Computed properties of KLaZr2O6 (I-42m)

The starting structure is that of SrTiO3 (I4/mcm), with Ti replaced by Zr and Sr replaced by equal parts of K and La in one ordered arrangement.

Method
We optimised the atoms and lattice with plane-wave LDA in Quantum ESPRESSO, keeping the symmetry. We then ran the hybrid HSE06 (our DFT code) and r2SCAN (GPAW) on the result. For comparison we relaxed it with the machine-learned potential MACE-MPA-0.

Computing times, on virtual CPUs of a shared Intel Xeon (Granite Rapids) server
Method | k-points | One run
LDA (Quantum ESPRESSO) | 6×6×6 | 4 min on 2 CPUs
r2SCAN (GPAW) | 6×6×6 | not given
HSE06 (our DFT code) | 4×4×4 | not given
MACE-MPA-0 | n/a | under 1 s on 1 CPU
One run is the wall time to compute the 10-atom cell from scratch, at fixed geometry with those k-points, plus any analysis of its bands, orbitals and charges, which differs between methods.

A machine-learned potential finds that this structure, once disturbed, distorts and gains at least 7 meV per atom.

Structure
The crystal is tetragonal, I-42m (No. 121), with a = 5.658 Å, c = 8.331 Å. Its sites are O 8i (0.313, 0.313, 0.274), 4c (0, 1/2, 0); K 2b (0, 0, 1/2); Zr 4d (0, 1/2, 1/4); La 2a (0, 0, 0). La has 8 O at 2.41 to 2.83 Å.

Properties
Band gap (eV): LDA gives 3.81, HSE06 gives 5.45, r2SCAN gives 4.43
Formation energy (eV/atom): LDA gives −3.559, MACE-MPA-0 gives −3.290
Volume per atom (Å³): LDA gives 13.33, MACE-MPA-0 gives 14.26
Harmonic-mean hole mass (m_e): LDA gives 1.25
Highest TO phonon at Γ (cm⁻¹): MACE-MPA-0 gives 724

In LDA the gap is direct; the valence edge is mainly O p; the conduction edge is mainly Zr d.

Stability
At 0 K, PBEsol+D3(BJ) in our DFT code finds it unstable, with imaginary vibration at the zone centre (down to 97i cm⁻¹).